Relaxed structures: LaAg5Zn7

Films of LaAg5Zn7 with (100) faces were cut to different thicknesses. Each has the bulk's composition, and bare surfaces. Indices refer to the conventional cell of the ordered crystal (C2). On the tetragonal axes of the simpler crystal in which Zn and Ag aren't told apart, (100) is of the type {100}. The in-plane lattice was held at the bulk's, and all atoms relaxed.

The (100) surface of LaAg5Zn7 (C2), 4.6 Å film, relaxed in PBEsol:
13
Lattice="8.9687 0 0 0 5.4351 0 0 0 17.3899" pbc="T T F"
Ag 6.72 1.381 6.536
Ag 6.666 4.046 6.555
Zn 4.528 0.003 7.078
Zn 0.171 0.758 7.628
Ag 2.46 0.015 8.695
Zn 6.826 0.015 8.695
Zn 1.432 2.732 8.695
La 4.538 2.732 8.695
Zn 7.771 2.732 8.695
Zn 0.171 4.707 9.762
Zn 4.528 0.026 10.312
Ag 6.666 1.419 10.835
Ag 6.72 4.084 10.854

The (100) surface of LaAg5Zn7 (C2), 4.6 Å film, relaxed in r2SCAN:
13
Lattice="9.0522 0 0 0 5.4963 0 0 0 17.3899" pbc="T T F"
Ag 6.778 1.382 6.527
Ag 6.677 4.068 6.546
Zn 4.581 0.007 7.068
Zn 0.188 0.84 7.706
Ag 2.502 0.015 8.695
Zn 6.967 0.015 8.695
Zn 1.453 2.763 8.695
La 4.558 2.763 8.695
Zn 7.821 2.763 8.695
Zn 0.188 4.687 9.684
Zn 4.581 0.023 10.322
Ag 6.677 1.458 10.844
Ag 6.778 4.145 10.863

The (100) surface of LaAg5Zn7 (C2), 9.1 Å film, relaxed in PBEsol:
26
Lattice="8.9687 0 0 0 5.4351 0 0 0 21.9618" pbc="T T F"
Ag 6.531 4.191 6.424
Ag 6.665 1.527 6.598
Zn 4.391 0.141 6.873
Zn 8.927 0.904 7.908
Ag 2.4 0.112 8.514
La 4.519 2.799 8.592
Zn 7.812 3.124 8.557
Zn 6.62 5.43 8.706
Zn 1.33 2.827 8.93
Zn 0.286 5.315 10.237
Zn 4.694 0.068 10.404
Ag 6.988 1.436 10.826
Ag 2.519 4.07 10.982
Ag 7.004 4.127 10.98
Ag 2.503 1.327 11.136
Zn 0.21 2.695 11.558
Zn 4.771 2.882 11.725
Zn 5.815 5.37 13.032
Zn 2.135 2.767 13.256
Ag 6.884 2.651 13.448
Zn 3.327 5.073 13.405
La 0.035 5.398 13.37
Zn 4.443 1.858 14.054
Zn 8.875 2.621 15.088
Ag 2.181 1.235 15.364
Ag 2.047 4.007 15.537

The (100) surface of LaAg5Zn7 (C2), 9.1 Å film, relaxed in r2SCAN:
26
Lattice="9.0522 0 0 0 5.4963 0 0 0 21.9618" pbc="T T F"
Ag 6.536 4.266 6.344
Ag 6.729 1.578 6.58
Zn 4.422 0.172 6.848
Zn 8.986 1.039 8.007
Ag 2.404 0.142 8.48
Zn 7.934 3.293 8.458
La 4.572 2.843 8.585
Zn 6.683 0.013 8.678
Zn 1.353 2.945 8.918
Zn 0.285 5.315 10.21
Zn 4.755 0.08 10.399
Ag 7.066 1.424 10.855
Ag 7.077 4.139 10.956
Ag 2.55 4.151 11.006
Ag 2.54 1.37 11.107
Zn 0.228 2.713 11.563
Zn 4.811 2.975 11.752
Zn 5.879 5.345 13.043
Zn 2.156 2.781 13.284
La 0.046 5.446 13.377
Ag 6.93 2.652 13.482
Zn 3.408 4.996 13.504
Zn 4.46 1.754 13.954
Zn 8.949 2.621 15.114
Ag 2.203 1.215 15.381
Ag 2.01 4.023 15.618

The (100) surface of LaAg5Zn7 (C2), 13.7 Å film, relaxed in PBEsol:
39
Lattice="8.9687 0 0 0 5.4351 0 0 0 26.5337" pbc="T T F"
Ag 6.484 4.21 6.424
Ag 6.632 1.554 6.622
Zn 4.362 0.177 6.905
Zn 8.894 0.972 7.927
Ag 2.354 0.1 8.489
Zn 7.785 3.177 8.545
La 4.493 2.837 8.634
Zn 6.524 0.016 8.713
Zn 1.323 2.903 8.871
Zn 0.212 5.157 10.126
Zn 4.648 0.184 10.57
Ag 7.064 1.419 10.793
Ag 6.793 4.118 10.94
Ag 2.337 1.363 11.018
Ag 2.551 4.089 11.019
Zn 0.188 2.824 11.507
Zn 4.693 2.61 11.918
La 0.046 0.03 13.267
Zn 3.281 0.03 13.267
Zn 5.83 0.03 13.267
Zn 2.225 2.747 13.267
Ag 7.053 2.747 13.267
Zn 4.693 2.885 14.615
Zn 0.188 2.671 15.026
Ag 2.551 1.406 15.515
Ag 2.337 4.132 15.516
Ag 6.793 1.376 15.593
Ag 7.064 4.076 15.74
Zn 4.648 5.31 15.964
Zn 0.212 0.338 16.407
Zn 1.323 2.592 17.663
Zn 6.524 0.044 17.821
La 4.493 2.657 17.9
Zn 7.785 2.318 17.988
Ag 2.354 5.394 18.044
Zn 8.894 4.522 18.607
Zn 4.362 5.318 19.628
Ag 6.632 3.941 19.912
Ag 6.484 1.284 20.11

The (100) surface of LaAg5Zn7 (C2), 13.7 Å film, relaxed in r2SCAN:
39
Lattice="9.0522 0 0 0 5.4963 0 0 0 26.5337" pbc="T T F"
Ag 6.435 4.284 6.313
Ag 6.662 1.604 6.598
Zn 4.345 0.196 6.877
Zn 8.839 1.08 8.085
Zn 7.971 3.434 8.333
Ag 2.291 0.122 8.419
La 4.559 2.849 8.631
Zn 6.496 0.013 8.688
Zn 1.361 2.923 8.845
Zn 0.224 5.12 10.095
Zn 4.744 0.16 10.675
Ag 7.204 1.349 10.824
Ag 6.878 4.068 10.863
Ag 2.373 1.358 10.991
Ag 2.602 4.12 10.99
Zn 0.224 2.845 11.528
Zn 4.75 2.596 11.949
La 0.094 0.03 13.267
Zn 3.357 0.03 13.267
Zn 5.91 0.03 13.267
Zn 2.314 2.778 13.267
Ag 7.131 2.778 13.267
Zn 4.75 2.96 14.585
Zn 0.224 2.712 15.006
Ag 2.602 1.436 15.543
Ag 2.373 4.199 15.542
Ag 6.878 1.489 15.671
Ag 7.204 4.208 15.709
Zn 4.744 5.397 15.859
Zn 0.224 0.437 16.439
Zn 1.361 2.633 17.688
Zn 6.496 0.047 17.846
La 4.559 2.707 17.903
Ag 2.291 5.435 18.115
Zn 7.971 2.122 18.201
Zn 8.839 4.477 18.448
Zn 4.345 5.36 19.656
Ag 6.662 3.953 19.936
Ag 6.435 1.273 20.22
